Relaxed structures: Bi3SbSe2Te4

Biaxial strain was applied to a sheet of Bi3SbSe2Te4 in its plane. Positive strain is tensile. Only the atoms relaxed in the strained cells.

A sheet of Bi3SbSe2Te4, -0.75% biaxial strain in its plane, relaxed in PBEsol (GPAW):
10
Lattice="0 4.2025 0 -7.2926 0 0 0 0 20.3709" pbc="T T F"
Te -2.371 0 6.505
Te -6.144 2.101 6.478
Sb -1.202 2.101 8.225
Bi -4.868 0 8.256
Te -0.033 0 10.26
Te -3.612 2.101 10.291
Bi -6.078 2.101 12.341
Bi -2.436 0 12.416
Se -4.874 0 13.866
Se -1.198 2.101 13.888

A sheet of Bi3SbSe2Te4, +0.75% biaxial strain in its plane, relaxed in PBEsol (GPAW):
10
Lattice="0 4.266 0 -7.4028 0 0 0 0 20.3709" pbc="T T F"
Te -6.244 2.133 6.534
Te -2.401 0 6.564
Bi -4.943 0 8.278
Sb -1.22 2.133 8.26
Te -0.027 0 10.263
Te -3.672 2.133 10.288
Bi -6.169 2.133 12.32
Bi -2.473 0 12.385
Se -4.943 0 13.808
Se -1.219 2.133 13.825

A sheet of Bi3SbSe2Te4, +1.5% biaxial strain in its plane, relaxed in PBEsol (GPAW):
10
Lattice="0 4.2977 0 -7.4579 0 0 0 0 20.3709" pbc="T T F"
Te -2.417 0 6.593
Te -6.294 2.149 6.562
Bi -4.981 0 8.29
Sb -1.229 2.149 8.276
Te -0.025 0 10.265
Te -3.703 2.149 10.287
Bi -6.214 2.149 12.309
Bi -2.491 0 12.371
Se -4.978 0 13.778
Se -1.23 2.149 13.793
